Monoclinic Cd3Al2SiO8 from first principles

Cd3Al2SiO8 was derived from Cd3Ga2SiO8 (Cm; itself made from InGaZnO4 by substitution) by replacing Ga by Al.

LDA: plane-wave DFT (VASP), gave the structure
SevenNet-0: machine-learned potential, relaxed for itself
r2SCAN: meta-GGA DFT (VASP), at the LDA geometry

Computing times, on virtual CPUs of a shared server
Method | k-points | One run
LDA (VASP) | 8×4×8 | 3.5 min on 2 CPUs
r2SCAN (VASP) | 8×4×8 | 6.3 min on 4 CPUs
SevenNet-0 | n/a | under 1 s on 1 CPU
One run is the wall time to compute the 14-atom cell from scratch, at fixed geometry with those k-points, plus any analysis of its bands, orbitals and charges, which differs between methods.

A machine-learned potential finds that this structure, once disturbed, distorts and gains at least 116 meV per atom.

data_Cd3Al2SiO8
_symmetry_space_group_name_H-M 'Cm'
_symmetry_Int_Tables_number 8
_cell_length_a 17.727
_cell_length_b 3.065
_cell_length_c 5.708
_cell_angle_alpha 90
_cell_angle_beta 98.45
_cell_angle_gamma 90
loop_
_atom_site_label
_atom_site_fract_x
_atom_site_fract_y
_atom_site_fract_z
O1 0.4557 0 0.0887
O2 0.0644 0 0.2765
O3 0.1781 0 0.0618
O4 0.2768 0 0.4333
O5 0.9611 0 0.71
O6 0.567 0 0.9032
O7 0.6615 0 0.5618
O8 0.7794 0 0.9196
Si1 0.0129 0 0.9954
Al1 0.1713 0 0.3804
Al2 0.6756 0 0.8959
Cd1 0.3376 0 0.1371
Cd2 0.8418 0 0.6364
Cd3 0.517 0 0.4999

Band gap (eV): LDA gives 1.07, r2SCAN gives 1.51
Formation energy (eV/atom): LDA gives −2.293, SevenNet-0 gives −1.945
Volume per atom (Å³): LDA gives 10.95, SevenNet-0 gives 11.62
Harmonic-mean electron mass (m_e): LDA gives 0.294, r2SCAN gives 0.339

In LDA the gap is indirect; the valence edge is mainly O p.

At 0 K, SevenNet-0 finds it unstable, with imaginary vibration at the zone centre (down to 261i cm⁻¹).